Relaxed structures from a DFT study of P on Zn's site in ZnInGaO4 (R3m)

They can include metastable forms and reference structures, such as a clean host or a free molecule. Learned potentials proposed many of the starting structures, and made any amorphous part.

A periodic cell (Ga9In9O36PZn8, charge +1), relaxed in r2SCAN:
63
Lattice="-4.966 -8.6013 0 4.966 -8.6013 0 -1.6553 -4.7785 8.5883" pbc="T T T"
O 0.158 -15.736 0.488
O -1.663 -12.435 0.536
O 1.669 -12.432 0.533
O 0.012 -9.539 0.535
O 3.794 -9.486 0.494
O -1.645 -6.703 0.568
O 1.474 -6.581 0.594
O 0.017 -3.826 0.568
O -3.153 -9.646 0.65
O -1.585 -14.408 2.336
O 1.759 -8.623 2.335
O 1.605 -14.356 2.425
O 3.304 -11.415 2.427
Ga -1.649 -12.454 2.497
Ga 1.651 -12.421 2.506
O 0.007 -11.47 2.504
Ga -3.264 -9.582 2.505
Ga 0.035 -9.544 2.496
Ga -1.657 -6.678 2.531
Ga 1.648 -6.683 2.512
Ga -0.01 -3.827 2.531
Ga 0.021 -15.366 2.599
O -3.32 -11.532 2.623
Ga 3.39 -9.539 2.6
O -1.601 -8.561 2.623
O -0.024 -5.72 2.623
O 0.047 -17.228 2.685
O -3.275 -15.314 4.433
O -1.636 -12.488 4.443
O 0.067 -9.542 4.444
O -1.679 -18.147 4.51
O -0.024 -15.277 4.509
O 1.702 -12.452 4.479
O -5.072 -12.427 4.53
O -3.293 -9.567 4.491
O -1.706 -6.597 4.53
In -3.317 -11.477 5.492
In -0.008 -11.464 5.487
In -1.651 -8.592 5.492
In 0.022 -5.747 5.501
In 0.01 -17.209 5.561
In -1.676 -14.343 5.587
In 1.593 -14.342 5.561
In 3.285 -11.414 5.563
In 1.653 -8.582 5.589
O -1.655 -10.513 6.55
O -1.659 -16.245 6.621
O -3.351 -13.372 6.577
O -0.04 -13.367 6.6
O -4.984 -10.521 6.622
O 1.627 -10.487 6.604
O -3.313 -7.625 6.622
O -0.026 -7.616 6.577
O -1.784 -4.706 6.924
P 2.46 -12.898 8.316
Zn -1.762 -10.451 8.497
Zn -1.66 -16.241 8.585
Zn -3.367 -13.385 8.559
Zn -0.132 -13.213 8.551
Zn -4.92 -10.54 8.574
Zn 1.448 -10.473 8.555
Zn -3.265 -7.674 8.575
Zn -0.026 -7.592 8.559

A periodic cell (Ga9In9O36PZn8, charge +2, atomic moments summing to 0.6 μB), relaxed in r2SCAN:
63
Lattice="-4.966 -8.6013 0 4.966 -8.6013 0 -1.6553 -4.7785 8.5883" pbc="T T T"
Zn -0.013 -11.461 0.014
O 0.075 -15.684 0.417
O 3.691 -9.428 0.417
O 1.659 -12.427 0.543
O -1.697 -12.365 0.552
O -3.332 -9.545 0.61
O -0.071 -9.55 0.552
O -1.626 -6.705 0.565
O 1.567 -6.638 0.56
O 0.026 -3.842 0.566
O -1.576 -14.38 2.318
O 1.735 -8.646 2.317
O 1.593 -14.371 2.408
O 3.311 -11.395 2.409
Ga -1.653 -12.428 2.514
Ga 1.655 -12.423 2.515
O 0.014 -11.475 2.518
Ga -3.311 -9.556 2.502
Ga 0.006 -9.555 2.515
Ga -1.65 -6.692 2.52
Ga 1.675 -6.7 2.504
Ga 0.005 -3.825 2.52
O -0.014 -17.194 2.629
O -3.319 -11.491 2.611
O -1.639 -8.582 2.611
O 0.008 -5.738 2.606
Ga -0.001 -15.336 2.664
Ga 3.349 -9.533 2.664
O -3.224 -15.342 4.423
O -1.676 -18.138 4.546
O -0.028 -15.282 4.545
O -1.627 -12.493 4.457
O 1.723 -12.464 4.487
O -5.059 -12.43 4.508
O -3.329 -9.546 4.494
O 0.073 -9.547 4.458
O -1.697 -6.605 4.508
In 0.068 -5.774 5.419
In 1.608 -14.358 5.547
In -3.307 -11.477 5.493
In 0.006 -11.472 5.507
In 3.305 -11.418 5.547
In -1.647 -8.599 5.493
In 0.014 -17.209 5.618
In -1.663 -14.335 5.625
In 1.651 -8.594 5.625
O -1.655 -16.247 6.643
O -3.356 -13.384 6.571
O 0.016 -13.371 6.64
O -4.977 -10.541 6.635
O -1.647 -10.516 6.551
O 1.656 -10.531 6.64
O -3.292 -7.621 6.637
O -0.019 -7.604 6.572
O -1.694 -4.756 6.894
P 2.651 -12.999 8.272
Zn -1.709 -10.483 8.5
Zn -3.43 -13.393 8.554
Zn -0.208 -13.273 8.574
Zn -4.877 -10.508 8.58
Zn 1.46 -10.384 8.574
Zn -3.271 -7.725 8.58
Zn -0.05 -7.537 8.554

A periodic cell (Ga25In25O100PZn24, charge +3), relaxed in r2SCAN:
175
Lattice="-8.2766 -4.7785 8.5883 0 9.557 8.5883 -8.2766 4.7785 -8.5883" pbc="T T T"
O -8.276 4.779 -6.053
Ga -9.894 3.848 -5.786
Ga -6.662 3.847 -5.784
Ga -8.279 6.645 -5.787
O -9.899 3.844 -3.939
O -6.656 3.843 -3.939
O -8.278 6.651 -3.94
In -13.234 1.918 -3.084
In -3.317 1.915 -3.075
In -8.278 10.502 -3.083
In -9.933 1.897 -2.926
In -6.622 1.896 -2.924
In -11.601 4.787 -2.925
In -4.953 4.787 -2.924
In -9.946 7.654 -2.925
In -6.609 7.654 -2.926
In -8.278 4.78 -2.766
O -11.627 2.845 -1.94
O -8.278 2.826 -1.871
O -4.928 2.845 -1.939
O -9.97 5.757 -1.871
O -6.586 5.757 -1.871
O -8.277 8.647 -1.94
Zn -14.854 2.875 -0.056
Zn -1.702 2.871 -0.05
Zn -9.916 11.427 -0.056
Zn -6.642 11.426 -0.05
Zn -13.216 0.041 -0.05
Zn -3.337 0.039 -0.049
Zn -11.597 2.863 0.031
Zn -4.961 2.864 0.031
Zn -8.278 8.612 0.031
Zn -8.28 2.844 0.099
Zn -9.954 5.747 0.1
Zn -6.602 5.749 0.1
O -13.274 1.899 0.56
O -9.962 1.887 0.568
O -6.597 1.888 0.567
O -3.286 1.898 0.558
O -11.625 4.769 0.567
O -8.278 4.78 0.565
O -4.933 4.77 0.567
O -9.943 7.684 0.567
O -6.615 7.684 0.568
O -8.281 10.546 0.56
O -13.36 -0.055 2.389
O -3.195 -0.053 2.388
O -15.008 2.797 2.388
O -1.551 2.794 2.388
O -9.926 11.599 2.389
O -6.632 11.599 2.39
Ga -11.616 -0.967 2.523
Ga -8.278 -0.951 2.508
Ga -4.94 -0.966 2.519
O -9.96 -0.021 2.491
O -6.596 -0.02 2.489
Ga -13.292 1.887 2.532
Ga -9.952 1.901 2.529
Ga -6.606 1.901 2.528
Ga -3.268 1.887 2.532
O -11.636 2.841 2.51
O -4.923 2.842 2.513
O -8.279 2.853 2.485
Ga -14.923 4.763 2.518
Ga -11.607 4.769 2.528
Ga -8.278 4.779 2.533
Ga -4.95 4.771 2.528
Ga -1.634 4.762 2.519
O -13.275 5.722 2.491
O -9.946 5.743 2.482
O -6.61 5.744 2.485
O -3.281 5.723 2.489
Ga -13.24 7.644 2.511
Ga -3.315 7.645 2.508
Ga -9.933 7.667 2.528
Ga -6.622 7.668 2.529
O -11.593 8.635 2.491
O -4.962 8.637 2.491
O -8.278 8.657 2.51
Ga -11.586 10.542 2.518
Ga -4.971 10.544 2.523
Ga -8.28 10.569 2.533
O -8.276 -0.902 4.449
O -3.357 7.619 4.449
O -11.641 -0.923 4.468
O -4.912 -0.919 4.464
O -13.304 1.876 4.47
O -9.941 1.916 4.464
O -6.616 1.918 4.463
O -3.251 1.877 4.471
O -14.896 4.714 4.463
O -1.66 4.714 4.464
O -11.589 4.771 4.463
O -8.279 4.78 4.463
O -4.969 4.771 4.463
O -13.202 7.623 4.453
O -9.926 7.651 4.463
O -6.629 7.651 4.464
O -11.53 10.544 4.463
O -5.021 10.543 4.468
O -8.277 10.585 4.47
In -8.276 -2.796 5.462
In -9.94 0.019 5.533
In -6.614 0.022 5.532
In -11.593 2.865 5.526
In -8.279 2.872 5.539
In -4.963 2.866 5.524
In -13.233 5.719 5.53
In -9.932 5.734 5.541
In -6.627 5.734 5.539
In -3.326 5.718 5.532
In -14.84 8.568 5.479
In -11.568 8.601 5.53
In -8.278 8.608 5.525
In -4.986 8.599 5.533
In -1.716 8.566 5.462
O -9.916 -1.912 6.583
O -6.633 -1.911 6.577
O -11.565 0.973 6.628
O -8.278 0.958 6.593
O -4.989 0.974 6.626
O -13.218 3.834 6.627
O -9.936 3.824 6.593
O -6.621 3.823 6.595
O -3.338 3.834 6.626
O -14.897 6.696 6.582
O -11.59 6.692 6.594
O -8.279 6.693 6.593
O -4.968 6.69 6.593
O -1.661 6.7 6.577
O -9.929 9.53 6.627
O -6.625 9.53 6.627
O -3.301 9.544 6.583
O -13.247 9.553 6.582
Zn -8.279 0.977 8.546
Zn -9.926 3.829 8.549
Zn -6.632 3.83 8.549
Zn -11.575 6.683 8.546
Zn -8.278 6.682 8.549
Zn -4.984 6.683 8.546
Zn -11.562 0.965 8.602
Zn -4.994 0.967 8.602
Zn -13.223 3.844 8.602
Zn -3.334 3.842 8.602
Zn -9.94 9.53 8.602
Zn -6.617 9.53 8.602
O -8.279 -3.295 8.797
O -15.272 8.819 8.796
O -1.285 8.818 8.797
O -9.896 -0.037 9.14
O -6.661 -0.036 9.139
O -11.57 2.88 9.145
O -8.28 2.87 9.149
O -4.988 2.88 9.147
O -9.933 5.735 9.148
O -6.624 5.736 9.149
O -13.259 5.788 9.143
O -3.299 5.787 9.139
O -11.642 8.589 9.143
O -8.279 8.58 9.145
O -4.915 8.589 9.14
O -8.278 0.973 11.142
Ga -8.276 2.878 11.106
O -9.93 3.823 11.147
O -6.622 3.824 11.149
Ga -9.923 5.729 11.105
Ga -6.63 5.729 11.106
O -11.574 6.682 11.143
O -8.276 6.688 11.147
O -4.981 6.683 11.141
O -8.275 2.906 13.102
O -9.899 5.715 13.1
O -6.654 5.713 13.102
O -8.277 4.78 15.35
P -8.279 4.781 16.927

A periodic cell (Ga9In9O36PZn8, charge +3), relaxed in HSE06:
63
Lattice="-4.966 -8.6013 0 4.966 -8.6013 0 -1.6553 -4.7785 8.5883" pbc="T T T"
Zn -0.014 -11.461 0.012
Zn -3.255 -5.738 0.04
Zn -1.624 -2.914 0.04
O 0.003 -15.723 0.267
O -3.675 -9.347 0.264
O 3.685 -9.344 0.264
O -1.684 -12.406 0.554
O 1.649 -12.421 0.565
O -0.03 -9.542 0.554
O -1.621 -6.688 0.574
O 1.625 -6.673 0.566
O 0.014 -3.855 0.574
O -1.554 -14.383 2.343
O 1.748 -8.666 2.343
O 1.575 -14.387 2.385
O -3.322 -11.37 2.418
O 3.316 -11.372 2.384
O -1.747 -8.641 2.418
Ga -1.65 -12.42 2.51
Ga 1.652 -12.422 2.523
Ga 0 -9.564 2.51
Ga -1.668 -6.7 2.524
Ga 1.69 -6.71 2.494
Ga 0.002 -3.807 2.524
O 0.006 -17.207 2.562
O 0.009 -11.473 2.555
O 0.008 -5.739 2.609
Ga -0.003 -15.332 2.728
Ga 3.345 -9.535 2.731
Ga -3.341 -9.539 2.767
O -3.224 -15.341 4.417
O -1.701 -12.46 4.441
O 0.009 -9.5 4.441
O 1.738 -12.472 4.48
O -5.013 -12.394 4.49
O -1.705 -6.664 4.49
O -1.641 -18.137 4.585
O -0.012 -15.315 4.584
O -3.334 -9.544 4.62
In 0.064 -5.771 5.362
In -0.004 -11.466 5.469
In 1.62 -14.351 5.585
In -1.665 -14.328 5.607
In -3.315 -11.486 5.607
In 3.306 -11.43 5.587
In -1.643 -8.588 5.607
In 1.645 -8.596 5.609
In -0.004 -17.2 5.729
O -1.684 -16.229 6.649
O -3.364 -13.411 6.587
O 0.005 -13.349 6.606
O -1.627 -10.528 6.58
O 1.632 -10.532 6.607
O 0.001 -7.583 6.587
O -4.984 -10.547 6.675
O -3.289 -7.611 6.674
O -1.657 -4.776 6.819
P -1.651 -4.781 8.397
Zn -1.654 -10.515 8.54
Zn -3.308 -13.337 8.557
Zn -0.06 -13.318 8.568
Zn 1.57 -10.492 8.568
Zn -0.037 -7.67 8.558

A periodic cell (Ga9In9O36PZn8, charge +2, net moment 1 μB), relaxed in HSE06:
63
Lattice="-4.966 -8.6013 0 4.966 -8.6013 0 -1.6553 -4.7785 8.5883" pbc="T T T"
Zn -0.014 -11.461 0.012
Zn -3.257 -5.738 0.041
Zn -1.626 -2.912 0.041
O 0.002 -15.73 0.266
O -3.68 -9.345 0.268
O 3.691 -9.34 0.263
O -1.681 -12.406 0.553
O 1.649 -12.421 0.563
O -0.029 -9.544 0.554
O -1.621 -6.687 0.569
O 1.625 -6.673 0.561
O 0.014 -3.855 0.57
O -1.556 -14.382 2.338
O 1.747 -8.664 2.338
O 1.572 -14.389 2.378
O -3.323 -11.368 2.41
O 3.315 -11.369 2.377
O -1.748 -8.641 2.412
Ga -1.651 -12.42 2.513
Ga 1.652 -12.422 2.523
Ga -0.001 -9.562 2.513
Ga -1.668 -6.699 2.524
Ga 1.689 -6.71 2.495
Ga 0.002 -3.807 2.524
O 0.002 -17.204 2.558
O 0.008 -11.473 2.555
O 0.008 -5.739 2.606
Ga -0.005 -15.332 2.729
Ga 3.343 -9.533 2.732
Ga -3.344 -9.538 2.764
O -3.22 -15.344 4.419
O -1.703 -12.463 4.445
O 0.011 -9.496 4.445
O 1.738 -12.471 4.481
O -5.012 -12.392 4.491
O -1.706 -6.666 4.491
O -1.643 -18.136 4.588
O -0.014 -15.314 4.586
O -3.334 -9.543 4.622
In 0.068 -5.773 5.358
In -0.005 -11.465 5.467
In 1.62 -14.352 5.586
In -1.667 -14.33 5.615
In -3.314 -11.487 5.611
In 3.308 -11.429 5.587
In -1.641 -8.588 5.611
In 1.645 -8.594 5.617
In -0.003 -17.2 5.735
O -3.367 -13.412 6.591
O 0.008 -13.349 6.607
O -1.626 -10.529 6.58
O 1.633 -10.535 6.608
O 0 -7.58 6.592
O -1.682 -16.23 6.652
O -4.983 -10.548 6.676
O -3.288 -7.612 6.676
O -1.653 -4.778 6.815
P -1.651 -4.782 8.388
Zn -1.654 -10.514 8.537
Zn -3.308 -13.339 8.559
Zn -0.059 -13.321 8.569
Zn 1.574 -10.491 8.569
Zn -0.035 -7.669 8.56

A periodic cell (Ga9In9O36PZn8, charge +1), relaxed in HSE06:
63
Lattice="-4.966 -8.6013 0 4.966 -8.6013 0 -1.6553 -4.7785 8.5883" pbc="T T T"
O 0.154 -15.737 0.484
O -1.659 -12.445 0.541
O 1.669 -12.433 0.537
O 0.023 -9.539 0.54
O 3.795 -9.486 0.49
O -1.65 -6.699 0.571
O 1.471 -6.58 0.605
O 0.011 -3.825 0.571
O -3.134 -9.656 0.66
O -1.586 -14.411 2.349
O 1.761 -8.621 2.347
O 1.602 -14.357 2.433
O 3.303 -11.413 2.435
Ga -1.649 -12.457 2.497
Ga 1.65 -12.421 2.506
O 0.006 -11.469 2.506
Ga -3.263 -9.583 2.508
Ga 0.036 -9.542 2.496
Ga -1.659 -6.679 2.532
Ga 1.647 -6.683 2.517
Ga -0.011 -3.824 2.532
Ga 0.019 -15.369 2.605
O -3.32 -11.535 2.63
Ga 3.391 -9.536 2.606
O -1.599 -8.559 2.629
O -0.028 -5.718 2.63
O 0.048 -17.228 2.685
O -3.275 -15.313 4.438
O -1.636 -12.483 4.444
O 0.064 -9.543 4.445
O -1.674 -18.144 4.514
O -0.024 -15.283 4.512
O -5.07 -12.431 4.537
O 1.699 -12.45 4.482
O -3.292 -9.567 4.495
O -1.702 -6.597 4.536
In -3.317 -11.476 5.49
In -0.011 -11.461 5.485
In -1.65 -8.592 5.49
In 0.031 -5.753 5.496
In 0.01 -17.208 5.559
In -1.672 -14.342 5.58
In 1.59 -14.344 5.555
In 3.286 -11.41 5.558
In 1.653 -8.585 5.582
O -1.657 -10.51 6.545
O -1.66 -16.244 6.611
O -3.346 -13.373 6.57
O -0.04 -13.363 6.589
O -4.981 -10.518 6.612
O 1.624 -10.489 6.594
O -3.314 -7.63 6.611
O -0.023 -7.618 6.571
O -1.795 -4.7 6.907
P 2.456 -12.898 8.308
Zn -0.134 -13.202 8.544
Zn -1.764 -10.451 8.502
Zn 1.438 -10.477 8.549
Zn -1.662 -16.24 8.582
Zn -3.36 -13.385 8.563
Zn -4.925 -10.54 8.57
Zn -3.267 -7.672 8.569
Zn -0.023 -7.596 8.564

A periodic cell (Ga9In9O36PZn8, charge +2, net moment 1 μB), relaxed in HSE06:
63
Lattice="-4.966 -8.6013 0 4.966 -8.6013 0 -1.6553 -4.7785 8.5883" pbc="T T T"
Zn -0.01 -11.463 0.013
O 0.064 -15.68 0.398
O 3.682 -9.42 0.398
O 1.672 -12.434 0.544
O -1.679 -12.392 0.561
O -3.281 -9.574 0.628
O -0.04 -9.553 0.561
O -1.63 -6.705 0.57
O 1.569 -6.641 0.567
O 0.026 -3.838 0.571
O -1.577 -14.387 2.342
O 1.74 -8.642 2.342
O 1.587 -14.374 2.417
O 3.311 -11.388 2.417
Ga -1.65 -12.435 2.521
Ga 1.655 -12.423 2.512
O 0.015 -11.476 2.522
Ga -3.306 -9.559 2.507
Ga 0.013 -9.556 2.521
Ga -1.654 -6.694 2.523
Ga 1.673 -6.699 2.505
Ga 0.004 -3.821 2.523
O -0.014 -17.194 2.622
O -3.316 -11.5 2.618
O -1.63 -8.58 2.617
O 0.002 -5.735 2.603
Ga -0.004 -15.339 2.686
Ga 3.351 -9.528 2.686
O -3.236 -15.334 4.425
O -1.632 -12.485 4.463
O 1.715 -12.458 4.485
O -5.061 -12.431 4.515
O -3.33 -9.546 4.499
O 0.065 -9.546 4.464
O -1.696 -6.604 4.514
O -1.674 -18.13 4.557
O -0.034 -15.288 4.556
In 0.069 -5.774 5.413
In 1.6 -14.357 5.53
In -3.311 -11.473 5.489
In -0.002 -11.467 5.5
In 3.302 -11.409 5.531
In -1.651 -8.597 5.489
In 0.013 -17.208 5.621
In -1.67 -14.332 5.616
In 1.646 -8.588 5.617
O -1.661 -16.243 6.637
O -3.356 -13.381 6.565
O 0.009 -13.365 6.624
O -4.979 -10.537 6.622
O -1.653 -10.512 6.554
O 1.648 -10.527 6.624
O -3.295 -7.621 6.622
O -0.021 -7.604 6.565
O -1.716 -4.742 6.876
P 2.627 -12.986 8.253
Zn -1.708 -10.483 8.515
Zn -4.997 -16.154 8.56
Zn -3.406 -13.4 8.56
Zn -0.203 -13.264 8.559
Zn -4.87 -10.515 8.568
Zn 1.454 -10.395 8.56
Zn -3.26 -7.728 8.568

A periodic cell (Ga9In9O36PZn8, charge +3), relaxed in DD-RSH-CAM:
63
Lattice="-4.966 -8.6013 0 4.966 -8.6013 0 -1.6553 -4.7785 8.5883" pbc="T T T"
Zn -0.016 -11.46 0.022
Zn -3.256 -5.746 0.037
Zn -1.618 -2.908 0.037
O 0.002 -15.74 0.246
O -3.693 -9.337 0.23
O 3.7 -9.334 0.243
O -1.691 -12.411 0.567
O 1.659 -12.426 0.573
O -0.03 -9.534 0.568
O -1.627 -6.69 0.584
O 1.629 -6.675 0.576
O 0.013 -3.849 0.584
O -1.552 -14.388 2.359
O 1.573 -14.391 2.397
O -3.325 -11.366 2.43
O 3.318 -11.369 2.396
O 1.753 -8.664 2.359
O -1.751 -8.641 2.431
Ga -1.647 -12.419 2.515
Ga 1.651 -12.421 2.524
O 0.01 -11.474 2.531
Ga 0 -9.567 2.515
Ga -1.669 -6.7 2.528
Ga 1.691 -6.711 2.499
Ga 0.002 -3.806 2.528
O 0.006 -17.207 2.564
O 0.008 -5.739 2.591
Ga -0.002 -15.333 2.747
Ga 3.346 -9.534 2.749
Ga -3.343 -9.539 2.787
O -3.229 -15.338 4.421
O -1.694 -12.458 4.441
O 0.01 -9.506 4.441
O 1.732 -12.469 4.481
O -5.013 -12.401 4.493
O -1.699 -6.661 4.492
O -1.639 -18.136 4.594
O -0.012 -15.317 4.592
O -3.336 -9.543 4.629
In 0.069 -5.774 5.365
In -0.008 -11.464 5.473
In 1.62 -14.353 5.579
In -1.667 -14.332 5.601
In -3.312 -11.485 5.599
In 3.308 -11.429 5.579
In -1.642 -8.591 5.599
In 1.646 -8.593 5.603
In -0.005 -17.199 5.738
O -1.685 -16.229 6.647
O -3.357 -13.406 6.573
O 0.004 -13.35 6.593
O -1.629 -10.527 6.578
O 1.632 -10.53 6.593
O 0 -7.591 6.573
O -4.982 -10.548 6.662
O -3.287 -7.613 6.662
O -1.667 -4.77 6.8
P -1.655 -4.779 8.362
Zn -3.311 -13.333 8.555
Zn -0.055 -13.316 8.567
Zn -1.656 -10.513 8.554
Zn 1.571 -10.497 8.567
Zn -0.042 -7.669 8.556

A periodic cell (Ga9In9O36PZn8, charge +2, net moment 1 μB), relaxed in DD-RSH-CAM:
63
Lattice="-4.966 -8.6013 0 4.966 -8.6013 0 -1.6553 -4.7785 8.5883" pbc="T T T"
Zn -0.013 -11.461 0.017
O 0.048 -15.693 0.382
O 3.684 -9.398 0.382
O -1.679 -12.403 0.572
O 1.675 -12.435 0.557
O -0.029 -9.547 0.572
O -1.636 -6.7 0.581
O 1.566 -6.638 0.579
O 0.018 -3.835 0.581
O -3.246 -9.595 0.652
O -1.577 -14.394 2.36
O 1.582 -14.378 2.427
O 3.311 -11.383 2.427
O 1.746 -8.639 2.359
Ga -1.649 -12.438 2.525
Ga 1.652 -12.421 2.513
O 0.014 -11.476 2.515
Ga -3.297 -9.565 2.515
Ga 0.016 -9.555 2.525
Ga -1.655 -6.692 2.528
Ga 1.674 -6.7 2.51
Ga 0.002 -3.821 2.528
O -0.011 -17.196 2.614
O -3.318 -11.509 2.616
O -1.623 -8.573 2.616
O 0.001 -5.734 2.595
Ga -0.006 -15.343 2.699
Ga 3.353 -9.525 2.699
O -3.24 -15.332 4.427
O -1.631 -12.484 4.464
O 1.717 -12.46 4.487
O -5.062 -12.436 4.52
O -3.328 -9.547 4.497
O 0.064 -9.548 4.464
O -1.693 -6.601 4.52
O -1.668 -18.127 4.56
O -0.033 -15.296 4.561
In 0.076 -5.777 5.408
In 1.597 -14.36 5.52
In -3.311 -11.472 5.487
In -0.004 -11.465 5.494
In 3.303 -11.404 5.521
In -1.652 -8.598 5.487
In 0.013 -17.21 5.625
In -1.672 -14.337 5.606
In 1.649 -8.586 5.607
O -1.654 -10.512 6.545
O -1.663 -16.241 6.629
O -3.352 -13.381 6.552
O 0.003 -13.366 6.601
O -4.98 -10.537 6.612
O 1.645 -10.521 6.601
O -3.296 -7.62 6.612
O -0.019 -7.607 6.552
O -1.747 -4.725 6.876
P 2.61 -12.975 8.238
Zn -1.71 -10.481 8.522
Zn -4.994 -16.163 8.566
Zn -3.397 -13.398 8.567
Zn -0.197 -13.26 8.551
Zn -4.877 -10.519 8.569
Zn 1.453 -10.402 8.551
Zn -3.26 -7.719 8.569

A periodic cell (Ga9In9O36PZn8, charge +1), relaxed in DD-RSH-CAM:
63
Lattice="-4.966 -8.6013 0 4.966 -8.6013 0 -1.6553 -4.7785 8.5883" pbc="T T T"
O 0.14 -15.753 0.473
O 1.677 -12.438 0.544
O 3.804 -9.469 0.48
O -1.655 -12.462 0.553
O 0.039 -9.535 0.551
O -1.655 -6.695 0.579
O 1.464 -6.575 0.618
O 0.006 -3.823 0.58
O -3.086 -9.684 0.69
O -1.586 -14.415 2.368
O 1.597 -14.362 2.44
O 3.305 -11.406 2.442
O 1.765 -8.619 2.366
Ga -1.647 -12.459 2.499
Ga 1.65 -12.42 2.504
O 0.009 -11.471 2.495
Ga -3.256 -9.587 2.522
Ga 0.039 -9.544 2.499
Ga -1.661 -6.677 2.535
Ga 1.647 -6.684 2.517
Ga -0.014 -3.825 2.536
Ga 0.016 -15.373 2.62
O -3.323 -11.544 2.625
Ga 3.393 -9.532 2.62
O -1.593 -8.552 2.625
O -0.032 -5.716 2.623
O 0.05 -17.229 2.677
O -3.28 -15.309 4.433
O -1.639 -12.477 4.443
O 0.057 -9.543 4.444
O -1.666 -18.144 4.52
O -0.02 -15.29 4.519
O -5.072 -12.431 4.544
O 1.696 -12.447 4.477
O -3.292 -9.567 4.498
O -1.702 -6.595 4.543
In 1.59 -14.337 5.547
In -3.318 -11.476 5.488
In -0.011 -11.461 5.476
In 3.279 -11.413 5.549
In -1.652 -8.59 5.488
In 0.039 -5.756 5.475
In 0.012 -17.209 5.566
In -1.675 -14.34 5.565
In 1.651 -8.583 5.568
O -1.657 -10.51 6.539
O -1.665 -16.241 6.599
O -3.346 -13.377 6.557
O -0.049 -13.363 6.566
O -4.987 -10.519 6.601
O 1.619 -10.481 6.572
O -3.316 -7.624 6.6
O -0.019 -7.615 6.557
O 3.135 -13.282 6.932
P 2.45 -12.896 8.313
Zn -0.137 -13.183 8.529
Zn -1.762 -10.451 8.512
Zn 1.421 -10.485 8.535
Zn -4.979 -16.208 8.571
Zn -1.662 -16.241 8.584
Zn -3.346 -13.389 8.57
Zn -4.928 -10.551 8.568
Zn -3.259 -7.665 8.568

A periodic cell (Ga9In9O36PZn8, charge +2, net moment 1 μB), relaxed in DD-RSH-CAM:
63
Lattice="-4.966 -8.6013 0 4.966 -8.6013 0 -1.6553 -4.7785 8.5883" pbc="T T T"
Zn -0.016 -11.46 0.025
Zn -3.257 -5.745 0.039
Zn -1.619 -2.908 0.039
O 0.002 -15.735 0.243
O -3.687 -9.34 0.231
O 3.695 -9.338 0.24
O -1.689 -12.412 0.563
O 1.658 -12.426 0.569
O -0.028 -9.535 0.564
O -1.626 -6.691 0.579
O 1.63 -6.676 0.571
O 0.014 -3.849 0.578
O -1.554 -14.387 2.355
O 1.569 -14.392 2.391
O -3.325 -11.363 2.424
O 3.317 -11.365 2.39
O 1.752 -8.663 2.355
O -1.754 -8.641 2.424
Ga -1.652 -12.421 2.512
Ga 1.652 -12.422 2.52
O 0.007 -11.472 2.528
Ga -0.001 -9.562 2.512
Ga -1.67 -6.7 2.524
Ga 1.692 -6.711 2.497
Ga 0.002 -3.805 2.524
O 0.005 -17.206 2.568
O 0.008 -5.739 2.588
Ga -0.005 -15.335 2.747
Ga 3.346 -9.531 2.749
Ga -3.345 -9.537 2.786
O -3.228 -15.339 4.423
O -1.695 -12.455 4.44
O 0.008 -9.507 4.441
O 1.732 -12.468 4.476
O -5.013 -12.399 4.49
O -1.7 -6.662 4.49
O -1.639 -18.133 4.596
O -0.014 -15.319 4.595
O -3.335 -9.543 4.631
In 0.066 -5.772 5.365
In -0.003 -11.466 5.481
In -1.664 -14.328 5.608
In 1.62 -14.35 5.576
In -3.313 -11.485 5.605
In 3.306 -11.43 5.577
In -1.641 -8.591 5.605
In 1.645 -8.598 5.609
In -0.004 -17.201 5.745
O -3.359 -13.409 6.577
O 0.007 -13.353 6.598
O -1.628 -10.528 6.579
O 1.636 -10.532 6.599
O 0.002 -7.589 6.577
O -1.685 -16.229 6.65
O -4.984 -10.551 6.666
O -3.286 -7.61 6.666
O -1.665 -4.772 6.806
P -1.654 -4.78 8.374
Zn -3.31 -13.335 8.556
Zn -0.054 -13.318 8.569
Zn -1.655 -10.514 8.553
Zn 1.574 -10.498 8.569
Zn -0.039 -7.669 8.557

A periodic cell (Ga9In9O36PZn8, charge +3), relaxed in r2SCAN:
63
Lattice="-4.966 -8.6013 0 4.966 -8.6013 0 -1.6553 -4.7785 8.5883" pbc="T T T"
Zn -0.019 -11.457 0.036
Zn -3.271 -5.743 0.049
Zn -1.628 -2.898 0.05
O -0.001 -15.718 0.256
O -3.673 -9.349 0.253
O 3.679 -9.343 0.254
O -1.69 -12.41 0.55
O 1.651 -12.422 0.558
O -0.03 -9.534 0.551
O -1.626 -6.69 0.566
O 1.634 -6.678 0.558
O 0.014 -3.851 0.566
O -1.55 -14.383 2.335
O 1.75 -8.668 2.335
O 1.576 -14.388 2.38
O -3.319 -11.368 2.409
O 3.317 -11.372 2.38
O -1.747 -8.644 2.409
O 0.009 -17.208 2.538
Ga -1.653 -12.424 2.506
Ga 1.655 -12.423 2.516
O 0.008 -11.472 2.535
Ga 0.001 -9.558 2.506
Ga -1.665 -6.704 2.516
Ga 1.697 -6.714 2.492
Ga 0.008 -3.807 2.516
O 0.012 -5.741 2.596
Ga -0.002 -15.335 2.731
Ga 3.348 -9.533 2.732
Ga -3.341 -9.539 2.77
O -3.218 -15.345 4.413
O -1.705 -12.466 4.438
O 0.011 -9.494 4.438
O 1.737 -12.472 4.473
O -5.008 -12.39 4.48
O -1.706 -6.67 4.48
O -1.637 -18.124 4.59
O -0.02 -15.326 4.589
O -3.339 -9.54 4.628
In 0.064 -5.772 5.369
In -0.011 -11.462 5.469
In 1.618 -14.358 5.583
In -1.674 -14.336 5.621
In -3.313 -11.484 5.619
In 3.311 -11.425 5.584
In -1.643 -8.59 5.62
In 1.646 -8.585 5.622
In -0.007 -17.198 5.76
O -3.376 -13.411 6.599
O 0.009 -13.346 6.609
O -1.625 -10.53 6.593
O 1.631 -10.538 6.61
O -0.006 -7.573 6.601
O -1.689 -16.226 6.678
O -4.987 -10.557 6.691
O -3.283 -7.604 6.691
O -1.653 -4.779 6.796
P -1.652 -4.781 8.387
Zn -1.651 -10.517 8.549
Zn -3.317 -13.345 8.561
Zn -0.051 -13.329 8.565
Zn 1.585 -10.494 8.565
Zn -0.035 -7.659 8.562
